Au6BBi2 (Fm-3m)

This crystal was derived from Pd6BBi2 (Fm-3m) by replacing Pd by Au.

We optimised the atoms and lattice with plane-wave r2SCAN in VASP, keeping the symmetry. For comparison we relaxed it with PBEsol (GPAW), the machine-learned potential PET-OMat-S and LAK (VASP).

Computing times, on virtual CPUs of a shared Intel Xeon server
Method | k-points | One run
r2SCAN (VASP) | 7×7×7 | not given
r2SCAN (GPAW) | 7×7×7 | 6.4 min on 8 CPUs
PBEsol (GPAW) | 7×7×7 | 1.8 min on 2 CPUs
LAK (VASP) | 7×7×7 | not given
TM (VASP) | 7×7×7 | not given
HSE12s (VASP) | 6×6×6 | not given
HSE06 (VASP) | 6×6×6 | not given
PET-OMat-S | n/a | under 1 s on 1 CPU
One run is the wall time to compute the 9-atom cell from scratch, at fixed geometry with those k-points, plus any analysis of its bands, orbitals and charges, which differs between methods. HSE06 (VASP) takes its exact exchange from every second k-point along each axis.

r2SCAN: This metal's shear constants change too much with the k-mesh or smearing to give. The density of states is a broadened average over interpolated bands, and can be 20% or more from the value at the Fermi level itself.

Property | r2SCAN | PBEsol | PET-OMat-S | LAK
Formation energy (eV/atom) | 0.226 | 0.149 | 0.151 | 0.284
Volume per atom (Å³) | 19.08 | 18.66 | 19.44 | 20.79
Bulk modulus (GPa) | 117 | 130 | n/a | n/a
Density of states at E_F (states/eV per atom) | 0.37 | 0.38 | n/a | 0.40
Shear modulus (GPa) | n/a | 9 | n/a | n/a
Debye temperature from elasticity (K) | n/a | 96 | n/a | n/a

It has no band gap in r2SCAN. It has none in HSE12s or HSE06 either. With 9×9×9 k-points in place of 7×7×7, r2SCAN gives a density of states at E_F of 0.41 states/eV per atom.

At 0 K, PET-OMat-S finds almost no stiffness against one strain. In r2SCAN it is unstable against its elements.

{"space_group": "Fm-3m (No. 225)", "abc_angstrom": [8.824, 8.824, 8.824], "angles": [90, 90, 90], "sites": [["B", "4a", 0, 0, 0], ["Au", "24e", 0, 0, 0.2573], ["Bi", "8c", 0.25, 0.25, 0.25]]}